Relaxed structures: Rb2Se

In Rb2Se, every Se atom was replaced by S or Te. Each began in the structure of Rb2Se, and the atoms and the lattice relaxed within its symmetry.

Rb2Se (Fm-3m), relaxed in rSCAN (GPAW):
{"group": "Fm-3m", "cell": {"a": 8.048}, "sites": [["Rb", "8c", 0.25, 0.25, 0.25], ["Se", "4a", 0, 0, 0]]}

Rb2Se (Fm-3m), relaxed in PBE (CP2K):
{"group": "Fm-3m", "cell": {"a": 8.148}, "sites": [["Rb", "8c", 0.25, 0.25, 0.25], ["Se", "4a", 0, 0, 0]]}

Rb2S (Fm-3m), relaxed in r2SCAN (VASP):
{"group": "Fm-3m", "cell": {"a": 7.774}, "sites": [["Rb", "8c", 0.25, 0.25, 0.25], ["S", "4a", 0, 0, 0]]}

Rb2S (Fm-3m), relaxed in WC (Quantum ESPRESSO):
{"group": "Fm-3m", "cell": {"a": 7.69}, "sites": [["Rb", "8c", 0.25, 0.25, 0.25], ["S", "4a", 0, 0, 0]]}

Rb2S (Fm-3m), relaxed in rSCAN (GPAW):
{"group": "Fm-3m", "cell": {"a": 7.764}, "sites": [["Rb", "8c", 0.25, 0.25, 0.25], ["S", "4a", 0, 0, 0]]}

Rb2S (Fm-3m), relaxed in PBE (CP2K):
{"group": "Fm-3m", "cell": {"a": 7.851}, "sites": [["Rb", "8c", 0.25, 0.25, 0.25], ["S", "4a", 0, 0, 0]]}

Rb2Te (Fm-3m), relaxed in rSCAN (GPAW):
{"group": "Fm-3m", "cell": {"a": 8.558}, "sites": [["Rb", "8c", 0.25, 0.25, 0.25], ["Te", "4a", 0, 0, 0]]}

Rb2Te (Fm-3m), held on the lattice of Rb2Se, relaxed in r2SCAN (VASP):
{"group": "Fm-3m", "cell": {"a": 8.052}, "sites": [["Rb", "8c", 0.25, 0.25, 0.25], ["Te", "4a", 0, 0, 0]]}

Rb2Te (Fm-3m), held on the lattice of Rb2Se, relaxed in WC (Quantum ESPRESSO):
{"group": "Fm-3m", "cell": {"a": 7.952}, "sites": [["Rb", "8c", 0.25, 0.25, 0.25], ["Te", "4a", 0, 0, 0]]}

Rb2Te (Fm-3m), held on the lattice of Rb2Se, relaxed in rSCAN (GPAW):
{"group": "Fm-3m", "cell": {"a": 8.048}, "sites": [["Rb", "8c", 0.25, 0.25, 0.25], ["Te", "4a", 0, 0, 0]]}

Rb2Te (Fm-3m), held on the lattice of Rb2Se, relaxed in PBE (CP2K):
{"group": "Fm-3m", "cell": {"a": 8.149}, "sites": [["Rb", "8c", 0.25, 0.25, 0.25], ["Te", "4a", 0, 0, 0]]}
